Relaxed structures: CaGaGeH

In CaGaGeH, every Ca atom was replaced by Sr, Cd or Ba. Each began in the structure of CaGaGeH, and the atoms and the lattice relaxed within its symmetry.

CaGaGeH (P3m1), relaxed in r2SCAN (GPAW):
{"group": "P3m1", "cell": {"a": 4.119, "c": 4.79}, "sites": [["Ca", "1b", "1/3", "2/3", 0.0006], ["Ga", "1a", 0, 0, 0.5618], ["Ge", "1c", "2/3", "1/3", 0.4282], ["H", "1a", 0, 0, 0.9282]]}

BaGaGeH (P3m1), relaxed in r2SCAN (GPAW):
{"group": "P3m1", "cell": {"a": 4.336, "c": 5.272}, "sites": [["Ba", "1b", "1/3", "2/3", 0.0099], ["Ga", "1a", 0, 0, 0.5578], ["Ge", "1c", "2/3", "1/3", 0.4597], ["H", "1a", 0, 0, 0.8914]]}

SrGaGeH (P3m1), held on the lattice of CaGaGeH, relaxed in PBE (GPAW) (doubtful):
{"group": "P3m1", "cell": {"a": 4.165, "c": 4.814}, "sites": [["Ga", "1a", 0, 0, 0.5566], ["Ge", "1c", "2/3", "1/3", 0.4364], ["H", "1a", 0, 0, 0.9273], ["Sr", "1b", "1/3", "2/3", 0.9985]]}
